Crystal record: PtNi3Ti2Si2 (Pm)

PtNi3Ti2Si2 was modelled from PtNi3Ge2Si2 (Pm; itself made from NiGe by substitution) by replacing Ge by Ti.

We optimised the atoms and lattice with plane-wave PBE in VASP, keeping the symmetry. For comparison we relaxed it with the machine-learned potential SevenNet-l3i5.

Computing times, on virtual CPUs of a shared server
Method | k-points | One run
PBE (VASP) | 6×10×6 | 3.8 min on 2 CPUs
r2SCAN (VASP) | 6×10×6 | 4.4 min on 6 CPUs
SevenNet-l3i5 | n/a | under 1 s on 1 CPU
One run is the wall time to compute the 8-atom cell from scratch, at fixed geometry with those k-points, plus any analysis of its bands, orbitals and charges, which differs between methods.

The cell's proportions changed by 37% as it relaxed. The density of states is a broadened average over interpolated bands, and can be 20% or more from the value at the Fermi level itself. The properties listed below are for a state with no moment on Ni.

Method | Formation energy (eV/atom) | Volume per atom (Å³) | Bulk modulus (GPa) | Density of states at E_F (states/eV per atom)
PBE | −0.645 | 13.20 | n/a | 0.47
SevenNet-l3i5 | −0.719 | 13.02 | 174 | n/a

It has no band gap in PBE, and the states at the Fermi level are mainly Ni d and Ti d.

At 0 K, SevenNet-l3i5 finds a vibration that is very soft or unstable.

data_PtNi3Ti2Si2
_symmetry_space_group_name_H-M 'Pm'
_symmetry_Int_Tables_number 6
_cell_length_a 4.754
_cell_length_b 4.055
_cell_length_c 5.507
_cell_angle_alpha 90
_cell_angle_beta 96.06
_cell_angle_gamma 90
loop_
_atom_site_label
_atom_site_fract_x
_atom_site_fract_y
_atom_site_fract_z
Si1 0.6244 0 0.1007
Si2 0.8583 0.5 0.666
Ni1 0.5816 0 0.6621
Ni2 0.0734 0 0.8734
Ni3 0.9323 0.5 0.1067
Ti1 0.3633 0.5 0.8448
Ti2 0.0959 0 0.4097
Pt1 0.4707 0.5 0.3366